Relaxed structures: Ti5O2

The outermost plane of Ti on both faces of a (001) film of Ti5O2 was replaced by V, Zr or Hf. The film has 21 atoms in its cell. They relaxed, at the in-plane lattice that an earlier step gave it.

A (001) film of Ti5O2, about 8 Å thick, relaxed in PBEsol:
21
Lattice="5.111 0 0 -2.5555 6.4562 0 0 0 20.5399" pbc="T T F"
Ti 0.522 5.139 7.006
Ti -0.379 2.417 7.245
O -1.291 4.183 7.282
O 1.264 1.511 7.785
Ti -1.992 6.043 7.763
Ti 2.104 3.4 8.129
Ti 2.964 0.75 8.597
Ti -0.492 4.281 9.303
Ti 0.388 1.624 9.749
O 1.259 3.459 10.031
Ti 1.954 5.351 10.27
O 3.814 0.787 10.509
Ti 2.944 2.622 10.791
Ti -0.492 6.421 11.237
Ti 0.409 3.496 11.943
Ti 4.659 0.846 12.411
O 3.82 2.735 12.755
Ti 3.119 4.659 12.777
O 1.265 0.063 13.257
Ti 2.176 1.829 13.295
Ti 0.522 5.563 13.533

A (001) film of Ti5O2, about 8 Å thick, relaxed in r2SCAN:
21
Lattice="5.111 0 0 -2.5555 6.4562 0 0 0 20.5399" pbc="T T F"
Ti 0.519 5.128 6.898
Ti -0.379 2.389 7.196
O -1.29 4.159 7.214
Ti -2.013 6.024 7.71
O 1.266 1.493 7.773
Ti 2.104 3.394 8.087
Ti 2.954 0.713 8.604
Ti -0.472 4.294 9.248
Ti 0.377 1.622 9.736
O 1.266 3.462 10.007
Ti 1.988 5.351 10.27
O 3.821 0.784 10.533
Ti 2.932 2.624 10.804
Ti -0.472 6.408 11.292
Ti 0.399 3.533 11.936
Ti 4.659 0.852 12.453
O 3.821 2.753 12.767
Ti 3.098 4.678 12.83
O 1.266 0.087 13.326
Ti 2.176 1.857 13.344
Ti 0.519 5.575 13.642

A (001) film of Ti5O2, about 8 Å thick, with V for the outermost Ti, relaxed in PBEsol:
21
Lattice="5.111 0 0 -2.5555 6.4562 0 0 0 19.5304" pbc="T T F"
Ti -0.374 2.482 6.755
O -1.272 4.241 6.805
V 0.569 5.166 6.81
O 1.26 1.547 7.254
Ti -1.995 6.074 7.253
Ti 2.093 3.45 7.632
Ti 2.96 0.768 8.042
Ti -0.501 4.27 8.831
Ti 0.372 1.631 9.235
O 1.25 3.453 9.558
Ti 1.926 5.351 9.765
O 3.805 0.793 9.973
Ti 2.927 2.615 10.295
Ti -0.501 6.432 10.699
Ti 0.404 3.478 11.488
Ti 4.648 0.796 11.898
O 3.816 2.699 12.276
Ti 3.116 4.628 12.278
O 1.284 0.005 12.725
V 0.569 5.536 12.721
Ti 2.182 1.764 12.775

A (001) film of Ti5O2, about 8 Å thick, with V for the outermost Ti, relaxed in r2SCAN:
21
Lattice="5.111 0 0 -2.5555 6.4562 0 0 0 19.5304" pbc="T T F"
Ti -0.371 2.458 6.694
O -1.269 4.224 6.749
V 0.568 5.167 6.712
O 1.263 1.538 7.241
Ti -2.014 6.06 7.197
Ti 2.1 3.441 7.602
Ti 2.95 0.745 8.045
Ti -0.483 4.284 8.78
Ti 0.353 1.63 9.221
O 1.251 3.455 9.533
Ti 1.954 5.351 9.765
O 3.806 0.791 9.997
Ti 2.909 2.616 10.31
Ti -0.483 6.418 10.751
Ti 0.394 3.501 11.486
Ti 4.655 0.805 11.929
O 3.818 2.708 12.289
Ti 3.097 4.642 12.334
O 1.286 0.022 12.781
Ti 2.185 1.788 12.837
V 0.568 5.535 12.819

A (001) film of Ti5O2, about 8 Å thick, with Zr for the outermost Ti, relaxed in PBEsol:
21
Lattice="5.111 0 0 -2.5555 6.4562 0 0 0 19.5304" pbc="T T F"
Zr 0.511 5.18 6.224
Ti -0.383 2.364 6.728
O -1.321 4.116 6.761
Ti -1.99 6.018 7.245
O 1.264 1.484 7.301
Ti 2.103 3.367 7.606
Ti 2.955 0.718 8.131
Ti -0.47 4.289 8.753
Ti 0.391 1.626 9.248
O 1.269 3.467 9.505
Ti 1.988 5.351 9.765
O 3.825 0.779 10.025
Ti 2.947 2.62 10.283
Ti -0.47 6.413 10.777
Ti 0.4 3.528 11.4
Ti 4.659 0.879 11.924
O 3.82 2.762 12.229
Ti 3.121 4.684 12.285
O 1.235 0.13 12.77
Ti 2.172 1.882 12.802
Zr 0.511 5.522 13.306

A (001) film of Ti5O2, about 8 Å thick, with Zr for the outermost Ti, relaxed in r2SCAN:
21
Lattice="5.111 0 0 -2.5555 6.4562 0 0 0 19.5304" pbc="T T F"
Zr 0.498 5.184 6.116
Ti -0.383 2.344 6.685
O -1.323 4.095 6.7
Ti -2.005 6.007 7.192
O 1.267 1.469 7.288
Ti 2.099 3.365 7.564
Ti 2.947 0.684 8.136
Ti -0.45 4.298 8.702
Ti 0.384 1.626 9.236
O 1.278 3.471 9.486
Ti 2.026 5.351 9.765
O 3.834 0.775 10.044
Ti 2.939 2.62 10.294
Ti -0.45 6.405 10.828
Ti 0.391 3.562 11.395
Ti 4.655 0.881 11.967
O 3.823 2.777 12.243
Ti 3.106 4.695 12.338
O 1.232 0.151 12.83
Ti 2.172 1.902 12.845
Zr 0.498 5.518 13.414

A (001) film of Ti5O2, about 8 Å thick, with Hf for the outermost Ti, relaxed in PBEsol:
21
Lattice="5.111 0 0 -2.5555 6.4562 0 0 0 19.5304" pbc="T T F"
Hf 0.511 5.17 6.247
Ti -0.384 2.363 6.731
O -1.311 4.126 6.74
Ti -2.001 6.021 7.249
O 1.263 1.483 7.297
Ti 2.103 3.373 7.602
Ti 2.954 0.716 8.134
Ti -0.472 4.288 8.753
Ti 0.394 1.627 9.249
O 1.271 3.468 9.504
Ti 1.992 5.351 9.765
O 3.827 0.778 10.027
Ti 2.95 2.619 10.281
Ti -0.472 6.414 10.778
Ti 0.399 3.53 11.396
Ti 4.658 0.873 11.928
O 3.819 2.763 12.234
Ti 3.11 4.681 12.281
O 1.244 0.12 12.791
Ti 2.171 1.883 12.8
Hf 0.511 5.532 13.284

A (001) film of Ti5O2, about 8 Å thick, with Hf for the outermost Ti, relaxed in r2SCAN:
21
Lattice="5.111 0 0 -2.5555 6.4562 0 0 0 19.5304" pbc="T T F"
Hf 0.502 5.168 6.155
Ti -0.384 2.341 6.684
O -1.307 4.108 6.677
Ti -2.017 6.009 7.199
O 1.265 1.471 7.283
Ti 2.1 3.374 7.557
Ti 2.944 0.687 8.136
Ti -0.453 4.296 8.707
Ti 0.383 1.626 9.236
O 1.279 3.47 9.485
Ti 2.026 5.351 9.765
O 3.834 0.776 10.045
Ti 2.938 2.62 10.295
Ti -0.453 6.407 10.823
Ti 0.389 3.559 11.394
Ti 4.655 0.872 11.973
O 3.82 2.775 12.248
Ti 3.094 4.693 12.331
Ti 2.172 1.905 12.847
O 1.248 0.138 12.854
Hf 0.502 5.535 13.375
